Orthorhombic NiTiSb2O8 from first principles

NiTiSb2O8 was built from CrMnSb2O8 (Cmmm) by replacing Cr by Ni, then replacing Mn by Ti.

Structure relaxed by r2SCAN in the program VASP. Also run on that structure: the hybrid HSE06 (VASP). Relaxed separately: PBEsol (VASP) and the machine-learned potential SevenNet-0.

Computing times, on virtual CPUs of a shared Intel Xeon server
Method | k-points | One run
r2SCAN (VASP) | 8×8×6 | not given
r2SCAN (GPAW) | 8×8×6 | 15 min on 8 CPUs
PBEsol (VASP) | 8×8×6 | not given
HSE06 (VASP) | 4×4×3 | not given
SevenNet-0 | n/a | under 1 s on 1 CPU
PBEsol+DMFT (w2dynamics) | 8×8×6 | not given
One run is the wall time to compute the 12-atom cell from scratch, at fixed geometry with those k-points, plus any analysis of its bands, orbitals and charges, which differs between methods. DMFT's k-points and times are for primitive cells, which can have fewer atoms, and one run covers its bands and all the iterations of its loop.

Spin-orbit coupling is left out of the properties listed below, though the crystal holds Sb. The spins were started parallel, and another order may lie lower.

Property | Method and value
Band gap (eV) | r2SCAN gives 1.57, HSE06 gives 3.09, PBEsol gives 0.52
Formation energy (eV/atom) | r2SCAN gives −2.008, PBEsol gives −1.786
Spin moment per atom (μB) | r2SCAN gives 0.17, HSE06 gives 0.17, PBEsol gives 0.17
Volume per atom (Å³) | r2SCAN gives 11.03, PBEsol gives 11.03, SevenNet-0 gives 11.42
Bulk modulus (GPa) | SevenNet-0 gives 167

In r2SCAN the valence edge is mainly Ni d. Dynamical mean-field theory (PBEsol+DMFT in w2dynamics; U = 8.9 eV and J = 0.93 eV on Ni d; a static U of 8 eV on O p and 2 eV on Sb p) describes the paramagnet at 600 K. Such results depend on U and J, and a gap is typically 0.6 eV off. The paramagnet is an insulator, whose states are 69% Ni d just below the gap and 0% just above. It has a gap of about 2.4 eV and unscreened d moments of up to 1.9 μB.

At 0 K, SevenNet-0 finds no imaginary vibration in a supercell of 48 atoms.

The crystal is orthorhombic, Cmmm (No. 65), with a = 6.478 Å, b = 6.664 Å, c = 6.134 Å. Its sites are O 4i (0, 0.305, 0), 4j (0, 0.307, 1/2), 8o (0.197, 0, 0.236); Ni 2d (0, 0, 1/2); Ti 2a (0, 0, 0); Sb 4l (0, 1/2, 0.252). Ti has 6 O at 1.93 to 2.03 Å; Ni has 6 O at 2.05 to 2.06 Å; Sb has 6 O at 1.96 to 2.02 Å.